Relaxed structures: SnGeSiO6

In SnGeSiO6, every Sn atom was replaced by Zr, Hf or W. Each began in the structure of SnGeSiO6, and the atoms and the lattice relaxed within its symmetry.

SnGeSiO6 (P2), unstable to distortion according to a learned potential, relaxed in PBE (VASP):
{"group": "P2", "cell": {"a": 5.397, "b": 6.036, "c": 5.537, "beta": 118.28}, "sites": [["Ge", "1b", 0, 0.0067, 0.5], ["O", "2e", 0.1631, 0.8446, 0.7979], ["O", "2e", 0.2328, 0.1738, 0.4472], ["O", "2e", 0.3967, 0.4817, 0.2267], ["Si", "1d", 0.5, 0.3286, 0.5], ["Sn", "1c", 0.5, 0.6644, 0]]}

ZrGeSiO6 (P2), unstable to distortion according to a learned potential, relaxed in PBE (VASP):
{"group": "P2", "cell": {"a": 5.358, "b": 6.167, "c": 5.69, "beta": 117.07}, "sites": [["Ge", "1b", 0, 0.0119, 0.5], ["O", "2e", 0.1842, 0.8494, 0.7784], ["O", "2e", 0.224, 0.1741, 0.4274], ["O", "2e", 0.4298, 0.4768, 0.2426], ["Si", "1d", 0.5, 0.3246, 0.5], ["Zr", "1c", 0.5, 0.6628, 0]]}
